Crystal record: HfSi3Se8 (C2/m)

HfSi3Se8 was derived from HfTi3O8 (C2/m; itself made from TiO2 by substitution) by replacing Ti by Si, then replacing O by Se.

Method
Structure relaxed by r2SCAN in the program VASP. Also run on that structure: TPSS (VASP). Relaxed separately: PBEsol (Quantum ESPRESSO) and the machine-learned potential SevenNet-l3i5.

Computing times, on virtual CPUs of a shared Intel Xeon server
Method | k-points | One run
r2SCAN (VASP) | 6×6×6 | not given
r2SCAN (GPAW) | 6×6×6 | 14 min on 8 CPUs
PBEsol (Quantum ESPRESSO) | 6×6×6 | not given
TPSS (VASP) | 6×6×6 | not given
SevenNet-l3i5 | n/a | under 1 s on 1 CPU
One run is the wall time to compute the 12-atom cell from scratch, at fixed geometry with those k-points, plus any analysis of its bands, orbitals and charges, which differs between methods.

A machine-learned potential finds that this structure, once disturbed, distorts and gains at least 184 meV per atom. The density of states is a broadened average over interpolated bands, and can be 20% or more from the value at the Fermi level itself.

Structure
data_HfSi3Se8
_symmetry_space_group_name_H-M 'C2/m'
_symmetry_Int_Tables_number 12
_cell_length_a 12.449
_cell_length_b 7.305
_cell_length_c 5.782
_cell_angle_alpha 90
_cell_angle_beta 90.85
_cell_angle_gamma 90
loop_
_atom_site_label
_atom_site_fract_x
_atom_site_fract_y
_atom_site_fract_z
Se1 0.0793 0.2644 0.2579
Se2 0.3181 0 0.2561
Se3 0.1695 0 0.7896
Si1 0 0.5 0.5
Si2 0.25 0.25 0
Hf1 0 0 0.5

Properties
Property | Method and value
Formation energy (eV/atom) | r2SCAN gives −0.405, PBEsol gives −0.378, SevenNet-l3i5 gives −0.392
Volume per atom (Å³) | r2SCAN gives 21.91, PBEsol gives 21.23, SevenNet-l3i5 gives 22.70
Bulk modulus (GPa) | SevenNet-l3i5 gives 46
Density of states within 0.4 eV of E_F (states/eV per atom) | r2SCAN gives 0.14, PBEsol gives 0.25, TPSS gives 0.21

It has no band gap in r2SCAN, and the states at the Fermi level are mainly Se p.

Stability
At 0 K, SevenNet-l3i5 finds it unstable, with imaginary vibration at the zone centre (down to 108i cm⁻¹).